Relaxed structures: HfOTe

The amount of N in HfOTe was varied, by putting it in place of one O atom in cells of 27, 18 and 12 atoms. In each cell the atoms and the lattice relaxed.

HfOTe (P3m1), relaxed in r2SCAN (VASP):
{"group": "P3m1", "cell": {"a": 3.562, "c": 5.637}, "sites": [["Hf", "1b", "1/3", "2/3", 0.9184], ["O", "1a", 0, 0, 0.8104], ["Te", "1c", "2/3", "1/3", 0.2712]]}

N substituting for O in HfOTe (P3m1), 11.1% N, relaxed in r2SCAN (VASP):
{"group": "R3m", "cell": {"a": 10.602, "c": 17.516}, "sites": [["Hf", "9b", 0.1078, 0.2155, 0.6942], ["Hf", "9b", 0.1105, 0.5552, 0.0261], ["Hf", "9b", 0.1111, 0.2222, 0.0254], ["N", "3a", 0, 0, 0.731], ["O", "3a", 0, 0, 0.062], ["O", "3a", 0, 0, 0.3954], ["O", "18c", 0.0032, 0.3361, 0.0625], ["Te", "9b", 0.2218, 0.4436, 0.5781], ["Te", "9b", 0.2222, 0.4444, 0.9106], ["Te", "9b", 0.2222, 0.1111, 0.5778]]}

N substituting for O in HfOTe (P3m1), 11.1% N, relaxed in PBEsol (VASP):
{"group": "R3m", "cell": {"a": 10.51, "c": 17.096}, "sites": [["Hf", "9b", 0.1082, 0.2164, 0.6952], ["Hf", "9b", 0.1104, 0.5552, 0.027], ["Hf", "9b", 0.1109, 0.2219, 0.0258], ["N", "3a", 0, 0, 0.7329], ["O", "3a", 0, 0, 0.0633], ["O", "3a", 0, 0, 0.3971], ["O", "18c", 0.0028, 0.3355, 0.0642], ["Te", "9b", 0.2216, 0.4432, 0.5753], ["Te", "9b", 0.222, 0.111, 0.5756], ["Te", "9b", 0.2221, 0.111, 0.2416]]}

N substituting for O in HfOTe (P3m1), 16.7% N, relaxed in r2SCAN (VASP):
{"group": "P31m", "cell": {"a": 6.106, "c": 11.701}, "sites": [["Hf", "3c", 0, 0.3252, 0.5347], ["Hf", "3c", 0, 0.3334, 0.0461], ["N", "1a", 0, 0, 0.5897], ["O", "1a", 0, 0, 0.0986], ["O", "2b", "1/3", "2/3", 0.099], ["O", "2b", "1/3", "2/3", 0.5879], ["Te", "3c", 0, 0.6662, 0.3582], ["Te", "3c", 0, 0.6664, 0.8737]]}

N substituting for O in HfOTe (P3m1), 16.7% N, relaxed in PBEsol (VASP):
{"group": "P31m", "cell": {"a": 6.06, "c": 11.385}, "sites": [["Hf", "3c", 0, 0.326, 0.5355], ["Hf", "3c", 0, 0.3334, 0.0481], ["N", "1a", 0, 0, 0.592], ["O", "1a", 0, 0, 0.1009], ["O", "2b", "1/3", "2/3", 0.1014], ["O", "2b", "1/3", "2/3", 0.5904], ["Te", "3c", 0, 0.6662, 0.3543], ["Te", "3c", 0, 0.6664, 0.8699]]}

N substituting for O in HfOTe (P3m1), 25% N, relaxed in r2SCAN (VASP) (doubtful):
12
Lattice="-3.507 -0.0154 -5.985 3.507 -0.0154 -5.985 3.507 -6.0718 -0.0129" pbc="T T T"
N 3.507 -6.087 -7.124
O 1.73 -3.06 -7.099
Hf 0 -4.063 -6.466
Hf 3.507 -4.11 -6.477
Hf -1.713 -1.003 -6.464
Hf 1.713 -1.003 -6.464
Te 1.752 -5.075 -4.407
Te 5.262 -5.075 -4.407
Te 0 -2.047 -4.394
Te 3.507 -2.046 -4.399
O 3.507 -6.045 -1.123
O 1.777 -3.045 -1.114

N substituting for O in HfOTe (P3m1), 25% N, relaxed in PBEsol (VASP):
12
Lattice="-3.4776 -0.0153 -5.8525 3.4776 -0.0153 -5.8525 3.4776 -6.021 -0.0126" pbc="T T T"
N 3.478 -6.037 -6.996
O 1.719 -3.033 -6.971
Hf 3.478 -4.07 -6.346
Hf 0 -4.029 -6.331
Hf -1.703 -0.997 -6.33
Hf 1.703 -0.997 -6.33
Te 1.738 -5.032 -4.272
Te 5.217 -5.032 -4.272
Te 0 -2.029 -4.259
Te 3.478 -2.029 -4.261
O 3.478 -5.999 -1.127
O 1.759 -3.017 -1.118
